Relaxed structures: TiNbRu2

Films of TiNbRu2 with (110) faces were cut to different thicknesses. Each has the bulk's composition, and bare surfaces. The in-plane lattice was held at the bulk's, and all atoms relaxed.

The (110) surface of TiNbRu2 (P4/mmm), 4.4 Å film, relaxed in PBE (VASP):
8
Lattice="6.3786 0 0 0 4.3713 0 0 0 15.1856" pbc="T T F"
Ti 0 2.186 6.527
Nb 3.189 2.186 6.476
Ru 1.6 0 6.658
Ru 4.778 0 6.658
Ru 1.6 2.186 8.528
Ru 4.778 2.186 8.528
Ti 0 0 8.659
Nb 3.189 0 8.709

The (110) surface of TiNbRu2 (P4/mmm), 6.6 Å film, relaxed in PBE (VASP):
12
Lattice="6.3786 0 0 0 4.3713 0 0 0 17.3712" pbc="T T F"
Nb 3.189 2.186 6.402
Ti 0 2.186 6.459
Ru 1.586 0 6.634
Ru 4.793 0 6.634
Ti 0 0 8.686
Nb 3.189 0 8.686
Ru 1.58 2.186 8.686
Ru 4.798 2.186 8.686
Ru 1.586 0 10.737
Ru 4.793 0 10.737
Ti 0 2.186 10.912
Nb 3.189 2.186 10.969

The (110) surface of TiNbRu2 (P4/mmm), 8.7 Å film, relaxed in PBE (VASP):
16
Lattice="6.3786 0 0 0 4.3713 0 0 0 19.5569" pbc="T T F"
Ti 0 2.186 6.43
Nb 3.189 2.186 6.367
Ru 1.586 0 6.636
Ru 4.793 0 6.636
Ti 0 0 8.644
Nb 3.189 0 8.628
Ru 1.573 2.186 8.665
Ru 4.805 2.186 8.665
Ru 1.573 0 10.892
Ru 4.805 0 10.892
Ti 0 2.186 10.913
Nb 3.189 2.186 10.929
Ru 1.586 2.186 12.921
Ru 4.793 2.186 12.921
Ti 0 0 13.127
Nb 3.189 0 13.19
